Relaxed structures: BS

The crystal structure of BS was changed from R-3m to NiAs type or wurtzite. The composition was held, and the atoms and the lattice relaxed within each structure's symmetry.

BS (R-3m), relaxed in r2SCAN+rVV10 (VASP):
{"group": "R-3m", "cell": {"a": 3.048, "c": 20.383}, "sites": [["B", "6c", 0, 0, 0.0417], ["S", "6c", 0, 0, 0.2508]]}

BS (R-3m), relaxed in rev-vdW-DF2 (Quantum ESPRESSO):
{"group": "R-3m", "cell": {"a": 3.055, "c": 20.301}, "sites": [["B", "6c", 0, 0, 0.0418], ["S", "6c", 0, 0, 0.25]]}

BS (R-3m), relaxed in BEEF-vdW (VASP):
{"group": "R-3m", "cell": {"a": 3.063, "c": 21.532}, "sites": [["B", "6c", 0, 0, 0.0395], ["S", "6c", 0, 0, 0.2548]]}

BS (R-3m), relaxed in LDA (GPAW):
{"group": "R-3m", "cell": {"a": 3.01, "c": 19.879}, "sites": [["B", "6c", 0, 0, 0.0424], ["S", "6c", 0, 0, 0.2492]]}

BS (P63/mmc), unstable to distortion according to a learned potential, relaxed in r2SCAN+rVV10 (VASP):
{"group": "P6_3/mmc", "cell": {"a": 3.04, "c": 5.413}, "sites": [["B", "2a", 0, 0, 0], ["S", "2c", "1/3", "2/3", 0.25]]}

BS (P63/mmc), unstable to distortion according to a learned potential, relaxed in rev-vdW-DF2 (Quantum ESPRESSO):
{"group": "P6_3/mmc", "cell": {"a": 3.046, "c": 5.429}, "sites": [["B", "2a", 0, 0, 0], ["S", "2c", "1/3", "2/3", 0.25]]}

BS (P63/mmc), unstable to distortion according to a learned potential, relaxed in BEEF-vdW (VASP):
{"group": "P6_3/mmc", "cell": {"a": 3.047, "c": 5.415}, "sites": [["B", "2a", 0, 0, 0], ["S", "2c", "1/3", "2/3", 0.25]]}

BS (P63/mmc), unstable to distortion according to a learned potential, relaxed in LDA (GPAW):
{"group": "P6_3/mmc", "cell": {"a": 2.981, "c": 5.348}, "sites": [["B", "2a", 0, 0, 0], ["S", "2c", "1/3", "2/3", 0.25]]}

BS (P63mc), unstable to distortion according to a learned potential, relaxed in r2SCAN+rVV10 (VASP):
{"group": "P6_3mc", "cell": {"a": 3.439, "c": 4.581}, "sites": [["B", "2b", "1/3", "2/3", 0.9805], ["S", "2b", "1/3", "2/3", 0.3955]]}

BS (P63mc), unstable to distortion according to a learned potential, relaxed in rev-vdW-DF2 (Quantum ESPRESSO):
{"group": "P6_3mc", "cell": {"a": 3.45, "c": 4.592}, "sites": [["B", "2b", "1/3", "2/3", 0.9803], ["S", "2b", "1/3", "2/3", 0.3957]]}

BS (P63mc), unstable to distortion according to a learned potential, relaxed in BEEF-vdW (VASP):
{"group": "P6_3mc", "cell": {"a": 3.464, "c": 4.587}, "sites": [["B", "2b", "1/3", "2/3", 0.9798], ["S", "2b", "1/3", "2/3", 0.3962]]}

BS (P63mc), unstable to distortion according to a learned potential, relaxed in LDA (GPAW):
{"group": "P6_3mc", "cell": {"a": 3.39, "c": 4.528}, "sites": [["B", "2b", "1/3", "2/3", 0.98], ["S", "2b", "1/3", "2/3", 0.396]]}
